Relaxed structures: Ti3NbZn8

In Ti3NbZn8, one Zn atom in 24 (site 1 of 4) was replaced by Al, Ni or Ag. All runs used one cell of 36 atoms, in which the atoms and the lattice relaxed.

Al substituting for Zn (site 1 of 4) in Ti3NbZn8 (P3m1), 1 in 24, spin-polarized, relaxed in r2SCAN:
{"group": "P31m", "cell": {"a": 8.72, "c": 8.082}, "sites": [["Al", "1a", 0, 0, 0.4325], ["Nb", "3c", 0, 0.334, 0.8664], ["Ti", "3c", 0, 0.333, 0.5032], ["Ti", "3c", 0, 0.6661, 0], ["Ti", "3c", 0, 0.6669, 0.3682], ["Zn", "1a", 0, 0, 0.934], ["Zn", "2b", "1/3", "2/3", 0.4325], ["Zn", "2b", "1/3", "2/3", 0.9344], ["Zn", "3c", 0, 0.1733, 0.1806], ["Zn", "3c", 0, 0.8269, 0.688], ["Zn", "6d", 0.1613, 0.4952, 0.1833], ["Zn", "6d", 0.1618, 0.6662, 0.6857]]}

Al substituting for Zn (site 1 of 4) in Ti3NbZn8 (P3m1), 1 in 24, spin-polarized, relaxed in PBEsol:
{"group": "P31m", "cell": {"a": 8.666, "c": 8.007}, "sites": [["Al", "1a", 0, 0, 0.4331], ["Nb", "3c", 0, 0.3334, 0.8665], ["Ti", "3c", 0, 0.3324, 0.506], ["Ti", "3c", 0, 0.6665, 0.9995], ["Ti", "3c", 0, 0.6674, 0.3667], ["Zn", "1a", 0, 0, 0.9338], ["Zn", "2b", "1/3", "2/3", 0.4333], ["Zn", "2b", "1/3", "2/3", 0.9341], ["Zn", "3c", 0, 0.1738, 0.1808], ["Zn", "3c", 0, 0.8264, 0.6873], ["Zn", "6d", 0.161, 0.4952, 0.1838], ["Zn", "6d", 0.1614, 0.6661, 0.6849]]}

Ni substituting for Zn (site 1 of 4) in Ti3NbZn8 (P3m1), 1 in 24, spin-polarized, relaxed in r2SCAN:
{"group": "P31m", "cell": {"a": 8.691, "c": 8.063}, "sites": [["Nb", "3c", 0, 0.3306, 0.8696], ["Ni", "1a", 0, 0, 0.4318], ["Ti", "3c", 0, 0.3274, 0.5033], ["Ti", "3c", 0, 0.668, 0.9973], ["Ti", "3c", 0, 0.6725, 0.3687], ["Zn", "1a", 0, 0, 0.934], ["Zn", "2b", "1/3", "2/3", 0.433], ["Zn", "2b", "1/3", "2/3", 0.9342], ["Zn", "3c", 0, 0.1702, 0.189], ["Zn", "3c", 0, 0.8307, 0.6786], ["Zn", "6d", 0.1613, 0.4951, 0.184], ["Zn", "6d", 0.1616, 0.6664, 0.685]]}

Ni substituting for Zn (site 1 of 4) in Ti3NbZn8 (P3m1), 1 in 24, spin-polarized, relaxed in PBEsol:
{"group": "P31m", "cell": {"a": 8.637, "c": 7.983}, "sites": [["Nb", "3c", 0, 0.3325, 0.8685], ["Ni", "1a", 0, 0, 0.4324], ["Ti", "3c", 0, 0.3279, 0.505], ["Ti", "3c", 0, 0.6672, 0.9965], ["Ti", "3c", 0, 0.6729, 0.3679], ["Zn", "1a", 0, 0, 0.934], ["Zn", "2b", "1/3", "2/3", 0.4334], ["Zn", "2b", "1/3", "2/3", 0.9342], ["Zn", "3c", 0, 0.1702, 0.1883], ["Zn", "3c", 0, 0.8305, 0.6798], ["Zn", "6d", 0.1609, 0.4945, 0.1841], ["Zn", "6d", 0.1612, 0.6664, 0.6849]]}

Ag substituting for Zn (site 1 of 4) in Ti3NbZn8 (P3m1), 1 in 24, spin-polarized, relaxed in r2SCAN:
{"group": "P31m", "cell": {"a": 8.737, "c": 8.1}, "sites": [["Ag", "1a", 0, 0, 0.4324], ["Nb", "3c", 0, 0.3337, 0.8658], ["Ti", "3c", 0, 0.3358, 0.5046], ["Ti", "3c", 0, 0.6643, 0.3676], ["Ti", "3c", 0, 0.6661, 0.9999], ["Zn", "1a", 0, 0, 0.9343], ["Zn", "2b", "1/3", "2/3", 0.4328], ["Zn", "2b", "1/3", "2/3", 0.9344], ["Zn", "3c", 0, 0.174, 0.1778], ["Zn", "3c", 0, 0.827, 0.6902], ["Zn", "6d", 0.1615, 0.4952, 0.1833], ["Zn", "6d", 0.1619, 0.6665, 0.6858]]}

Ag substituting for Zn (site 1 of 4) in Ti3NbZn8 (P3m1), 1 in 24, spin-polarized, relaxed in PBEsol:
{"group": "P31m", "cell": {"a": 8.681, "c": 8.028}, "sites": [["Ag", "1a", 0, 0, 0.4326], ["Nb", "3c", 0, 0.3339, 0.8657], ["Ti", "3c", 0, 0.3361, 0.5066], ["Ti", "3c", 0, 0.6641, 0.3665], ["Ti", "3c", 0, 0.6659, 0.9991], ["Zn", "1a", 0, 0, 0.9341], ["Zn", "2b", "1/3", "2/3", 0.4334], ["Zn", "2b", "1/3", "2/3", 0.9341], ["Zn", "3c", 0, 0.1741, 0.178], ["Zn", "3c", 0, 0.8267, 0.69], ["Zn", "6d", 0.1613, 0.495, 0.1837], ["Zn", "6d", 0.1616, 0.6665, 0.6853]]}
